Relaxed structures: CsScZnF6

In CsScZnF6, every Sc atom was replaced by In, La or Lu. Each began in the structure of CsScZnF6, and the atoms and the lattice relaxed within its symmetry.

CsScZnF6 (P312), relaxed in PBEsol (GPAW):
{"group": "P312", "cell": {"a": 5.488, "c": 6.359}, "sites": [["Cs", "1c", "1/3", "2/3", 0], ["F", "6l", 0.3303, 0.0595, 0.3215], ["Sc", "1b", 0, 0, 0.5], ["Zn", "1f", "2/3", "1/3", 0.5]]}

CsScZnF6 (P312), relaxed in optB88-vdW (SIESTA):
{"group": "P312", "cell": {"a": 5.489, "c": 6.218}, "sites": [["Cs", "1c", "1/3", "2/3", 0], ["F", "6l", 0.3304, 0.0579, 0.3152], ["Sc", "1b", 0, 0, 0.5], ["Zn", "1f", "2/3", "1/3", 0.5]]}

CsInZnF6 (P312), relaxed in PBEsol (GPAW):
{"group": "P312", "cell": {"a": 5.555, "c": 6.389}, "sites": [["Cs", "1c", "1/3", "2/3", 0], ["F", "6l", 0.3391, 0.0581, 0.3199], ["In", "1b", 0, 0, 0.5], ["Zn", "1f", "2/3", "1/3", 0.5]]}

CsLaZnF6 (P312), relaxed in r2SCAN (GPAW):
{"group": "P312", "cell": {"a": 5.959, "c": 6.333}, "sites": [["Cs", "1c", "1/3", "2/3", 0], ["F", "6l", 0.3689, 0.0679, 0.316], ["La", "1b", 0, 0, 0.5], ["Zn", "1f", "2/3", "1/3", 0.5]]}

CsLuZnF6 (P312), relaxed in r2SCAN (GPAW):
{"group": "P312", "cell": {"a": 5.665, "c": 6.381}, "sites": [["Cs", "1c", "1/3", "2/3", 0], ["F", "6l", 0.3458, 0.0658, 0.3186], ["Lu", "1b", 0, 0, 0.5], ["Zn", "1f", "2/3", "1/3", 0.5]]}

CsLuZnF6 (P312), relaxed in optB88-vdW (SIESTA):
{"group": "P312", "cell": {"a": 5.663, "c": 6.183}, "sites": [["Cs", "1c", "1/3", "2/3", 0], ["F", "6l", 0.3451, 0.0644, 0.3096], ["Lu", "1b", 0, 0, 0.5], ["Zn", "1f", "2/3", "1/3", 0.5]]}

CsLuZnF6 (P312), held on the lattice of CsScZnF6, relaxed in PBEsol (GPAW):
{"group": "P312", "cell": {"a": 5.488, "c": 6.359}, "sites": [["Cs", "1c", "1/3", "2/3", 0], ["F", "6l", 0.3466, 0.0577, 0.3145], ["Lu", "1b", 0, 0, 0.5], ["Zn", "1f", "2/3", "1/3", 0.5]]}

CsLuZnF6 (P312), held on the lattice of CsScZnF6, relaxed in r2SCAN (GPAW):
{"group": "P312", "cell": {"a": 5.492, "c": 6.452}, "sites": [["Cs", "1c", "1/3", "2/3", 0], ["F", "6l", 0.3476, 0.0576, 0.3177], ["Lu", "1b", 0, 0, 0.5], ["Zn", "1f", "2/3", "1/3", 0.5]]}
